Tetragonal Cr2FePt9 from first principles

The starting structure is a calculated one from the Alexandria database (agm005844799).

The DFT code relaxed the cell in r2SCAN, with the DFT code's soft PAW datasets, plane waves to 500 eV, Gaussian smearing of 0.1 eV. A copy was also relaxed with the hybrid HSE06 and PBEsol.

Computing times, on virtual CPUs of a shared AMD EPYC server
Method | k-points | One run
r2SCAN | 9×9×3 | 3 min on 1 CPU
PBEsol | 9×9×3 | 1.8 min on 1 CPU
r2SCAN+rVV10 | 9×9×3 | 87 s on 4 CPUs
HSE06 | 9×9×3 | 84 s on 16 CPUs
HSE12 | 9×9×3 | 89 s on 16 CPUs
PBEsol+DMFT (w2dynamics) | 10×10×4 | not given
One run is the wall time to compute the 12-atom cell from scratch, at fixed geometry with those k-points, plus any analysis of its bands, orbitals and charges, which differs between methods. DMFT's k-points and times are for primitive cells, which can have fewer atoms, and one run covers its bands and all the iterations of its loop.

r2SCAN tends to overstate a metal's moments. HSE06 tends to make a metal's bands too wide and its moments too large, so a GGA is often nearer to measurement. The density of states is a broadened average over interpolated bands, and can be 20% or more from the value at the Fermi level itself. Bulk Cr2FePt9 was computed with parallel spins. At its relaxed geometry under PBEsol, the lower of two antiparallel starts ends within 15 meV per magnetic atom, so the true order is left open.

The crystal is tetragonal (P4/mmm). Its primitive cell in POSCAR format:
Cr2FePt9
1.0
3.8914 0 0
0 3.8914 0
0 0 11.7004
Cr Fe Pt
2 1 9
Direct
0 0 0.3358
0 0 0.6642
0 0 0
0.5 0.5 0
0 0.5 0.5
0.5 0 0.5
0.5 0.5 0.332
0.5 0.5 0.668
0 0.5 0.1646
0 0.5 0.8354
0.5 0 0.1646
0.5 0 0.8354

At 0 K, PBEsol finds no imaginary vibration at the zone centre.

Property | Method and value
Formation energy (eV/atom) | r2SCAN gives −0.324, HSE06 gives −0.406, PBEsol gives −0.211
Spin moment per atom (μB) | r2SCAN gives 0.92, HSE06 gives 1.11, PBEsol gives 0.83
Volume per atom (Å³) | r2SCAN gives 14.76, HSE06 gives 14.86, PBEsol gives 14.41
Bulk modulus (GPa) | r2SCAN gives 244, PBEsol gives 261
Density of states within 0.4 eV of E_F (states/eV per atom) | r2SCAN gives 0.91, HSE06 gives 0.46, PBEsol gives 1.11
Shear modulus (GPa) | r2SCAN gives 97, PBEsol gives 109

It has no band gap in r2SCAN, and the states at the Fermi level are mainly Pt d and Cr d. It has none in HSE06 or HSE12 either. Dynamical mean-field theory (PBEsol+DMFT in w2dynamics; U = 4.5 eV and J = 0.7 eV on Cr d; U = 6.6 eV and J = 0.82 eV on Fe d) describes the paramagnet at 600 K. Such results depend on U and J. The paramagnet is a bad metal, in which d electrons of Cr and Fe scatter too strongly to form quasiparticles, so it has no mass enhancement. It has unscreened d moments of up to 3.6 μB.